Relaxed structures: HfSiO4

Films of HfSiO4 with (110) faces were cut to different thicknesses. Each has the bulk's composition, and bare surfaces. The in-plane lattice was held at the bulk's, and all atoms relaxed.

The (110) surface of HfSiO4 (I41/amd), 4.6 Å film, relaxed in PBEsol (Quantum ESPRESSO):
12
Lattice="5.5273 -0.0054 0 -2.3033 5.0246 0 0 0 17.0392" pbc="T T F"
O 4.193 1.066 6.405
O -0.969 3.954 6.405
Si -1.152 2.512 7.167
Hf 2.764 -0.003 7.468
O 3.005 2.177 8.121
O 0.219 2.842 8.121
O 1.371 0.33 8.919
O 1.854 4.69 8.919
Hf 1.612 2.51 9.571
Si 0 0 9.872
O 0.183 1.441 10.634
O 3.041 3.578 10.634

The (110) surface of HfSiO4 (I41/amd), 7.0 Å film, relaxed in PBEsol (Quantum ESPRESSO):
18
Lattice="5.5273 -0.0054 0 -2.3033 5.0246 0 0 0 19.3591" pbc="T T F"
O 4.178 1.071 6.413
O -0.954 3.948 6.413
Si -1.152 2.512 7.201
Hf 2.764 -0.003 7.453
O 3.029 2.185 8.166
O 0.195 2.834 8.166
O 1.322 0.438 8.835
O 1.902 4.582 8.835
Si 0 0 9.68
Hf 1.612 2.51 9.68
O -0.152 1.385 10.525
O 3.376 3.635 10.525
O 2.497 1.356 11.193
O 0.728 3.663 11.193
Hf -1.152 2.512 11.906
Si 2.764 -0.003 12.158
O 3.987 0.774 12.946
O -0.763 4.245 12.946

The (110) surface of HfSiO4 (I41/amd), 9.3 Å film, relaxed in PBEsol (Quantum ESPRESSO):
24
Lattice="5.5273 -0.0054 0 -2.3033 5.0246 0 0 0 21.6789" pbc="T T F"
O 4.179 1.068 6.409
O -0.955 3.952 6.409
Si -1.152 2.512 7.192
Hf 2.764 -0.003 7.452
O 3.024 2.19 8.152
O 0.2 2.829 8.152
O 1.326 0.438 8.841
O 1.898 4.581 8.841
Si 0 0 9.698
Hf 1.612 2.51 9.662
O -0.131 1.371 10.556
O 3.355 3.648 10.556
O 2.632 1.369 11.123
O 0.592 3.651 11.123
Si 2.764 -0.003 11.981
Hf -1.152 2.512 12.017
O 4.09 0.435 12.837
O -0.866 4.584 12.837
O 0.261 2.193 13.527
O 2.963 2.827 13.527
Hf 0 0 14.227
Si 1.612 2.51 14.487
O 1.415 1.07 15.269
O 1.809 3.949 15.269

The (110) surface of HfSiO4 (I41/amd), 11.6 Å film, relaxed in PBEsol (Quantum ESPRESSO):
30
Lattice="5.5273 -0.0054 0 -2.3033 5.0246 0 0 0 23.9988" pbc="T T F"
O 4.18 1.067 6.407
O -0.956 3.952 6.407
Si -1.152 2.512 7.19
Hf 2.764 -0.003 7.449
O 3.024 2.189 8.149
O 0.2 2.83 8.149
O 1.328 0.44 8.838
O 1.897 4.58 8.838
Si 0 0 9.69
Hf 1.612 2.51 9.66
O -0.137 1.373 10.543
O 3.361 3.646 10.543
O 2.631 1.371 11.13
O 0.593 3.648 11.13
Si 2.764 -0.003 11.999
Hf -1.152 2.512 11.999
O 4.068 0.448 12.869
O -0.844 4.571 12.869
O 0.306 2.063 13.456
O 2.918 2.956 13.456
Hf 0 0 14.339
Si 1.612 2.51 14.309
O 1.764 1.119 15.161
O 1.46 3.9 15.161
O 4.649 1.145 15.85
O -1.425 3.874 15.85
Hf 2.764 -0.003 16.55
Si -1.152 2.512 16.809
O 3.148 1.731 17.592
O 0.076 3.288 17.592
